Relaxed structures: FePd2Zn

Films of FePd2Zn with (110) faces were cut to different thicknesses. Each has the bulk's composition, and bare surfaces. The in-plane lattice was held at the bulk's, and all atoms relaxed.

The (110) surface of FePd2Zn (P4/mmm), 3.9 Å film, spin-polarized, relaxed in PBEsol:
8
Lattice="7.0374 0 0 0 3.9141 0 0 0 14.9569" pbc="T T F"
Zn 3.519 1.957 6.399
Pd 1.84 0 6.524
Pd 5.198 0 6.524
Fe 0 1.957 6.702
Fe 0 0 8.255
Pd 1.84 1.957 8.433
Pd 5.198 1.957 8.433
Zn 3.519 0 8.558

The (110) surface of FePd2Zn (P4/mmm), 5.9 Å film, spin-polarized, relaxed in PBEsol:
12
Lattice="7.0374 0 0 0 3.9141 0 0 0 16.9137" pbc="T T F"
Zn 3.519 1.957 6.327
Pd 1.775 0 6.526
Pd 5.262 0 6.526
Fe 0 1.957 6.754
Fe 0 0 8.457
Zn 3.519 0 8.457
Pd 1.883 1.957 8.457
Pd 5.154 1.957 8.457
Fe 0 1.957 10.16
Pd 1.775 0 10.387
Pd 5.262 0 10.387
Zn 3.519 1.957 10.587

The (110) surface of FePd2Zn (P4/mmm), 7.8 Å film, spin-polarized, relaxed in PBEsol:
16
Lattice="7.0374 0 0 0 3.9141 0 0 0 18.8706" pbc="T T F"
Zn 3.519 1.957 6.358
Pd 1.733 0 6.516
Pd 5.304 0 6.516
Fe 0 1.957 6.78
Zn 3.519 0 8.372
Fe 0 0 8.501
Pd 1.845 1.957 8.463
Pd 5.193 1.957 8.463
Pd 1.845 0 10.407
Pd 5.193 0 10.407
Fe 0 1.957 10.369
Zn 3.519 1.957 10.498
Fe 0 0 12.091
Pd 1.733 1.957 12.354
Pd 5.304 1.957 12.354
Zn 3.519 0 12.512
